Relaxed structures: BaSnO3

In BaSnO3, one Sn atom in 8 was replaced by V or In. All runs used one cell of 40 atoms, in which the atoms and the lattice relaxed.

In substituting for Sn in BaSnO3 (Pm-3m), 1 in 8, relaxed in PBE (VASP):
{"group": "Pm-3m", "cell": {"a": 8.392}, "sites": [["Ba", "8g", 0.2489, 0.2489, 0.2489], ["In", "1a", 0, 0, 0], ["O", "6e", 0, 0, 0.2575], ["O", "6f", 0.2505, 0.5, 0.5], ["O", "12h", 0, 0.2517, 0.5], ["Sn", "1b", 0.5, 0.5, 0.5], ["Sn", "3c", 0, 0.5, 0.5], ["Sn", "3d", 0, 0, 0.5]]}
